Trigonal Mn2Ni4AuSi from first principles

Mn2Ni4AuSi was derived from Mn2Ni4HgSi (C2/m; itself made from Ni2MnGa by substitution) by replacing Hg by Au.

Method
Quantum ESPRESSO relaxed the cell in PBEsol, with GBRV 1.5 ultrasoft PBEsol pseudopotentials, cutoffs of 45 Ry for the orbitals and 360 Ry for the density, and Gaussian smearing of 0.1 eV. That geometry also served for MS2 (VASP). A copy was also relaxed with the machine-learned potential SevenNet-l3i5.

Computing times, on virtual CPUs of a shared server
Method | k-points | One run
PBEsol (Quantum ESPRESSO) | 10×10×10 | 6 min on 16 CPUs
MS2 (VASP) | 10×10×10 | not given
SevenNet-l3i5 | n/a | 1.1 s on 1 CPU
One run is the wall time to compute the 8-atom cell from scratch, at fixed geometry with those k-points, plus any analysis of its bands, orbitals and charges, which differs between methods.

The density of states is a broadened average over interpolated bands, and can be 20% or more from the value at the Fermi level itself. The formation energy's elemental references include antiferromagnetic fcc Mn. The spins were started parallel, and another order may lie lower.

Properties
Property | PBEsol | SevenNet-l3i5 | MS2
Formation energy (eV/atom) | −0.212 | −0.243 | n/a
Spin moment per atom (μB) | 0.99 | n/a | 1.15
Volume per atom (Å³) | 11.86 | 12.45 | n/a
Bulk modulus (GPa) | n/a | 149 | n/a
Density of states at E_F (states/eV per atom) | 0.70 | n/a | 0.68

It has no band gap in PBEsol, and the states at the Fermi level are mainly Ni d and Mn d.

Stability
At 0 K, SevenNet-l3i5 finds a vibration that is very soft or unstable.

Structure
{"space_group": "R-3m (No. 166, hexagonal axes)", "abc_angstrom": [4.051, 4.051, 20.022], "angles": [90, 90, 120], "sites": [["Si", "3a", 0, 0, 0], ["Mn", "6c", 0, 0, 0.2469], ["Ni", "6c", 0, 0, 0.1131], ["Ni", "6c", 0, 0, 0.3685], ["Au", "3b", 0, 0, 0.5]]}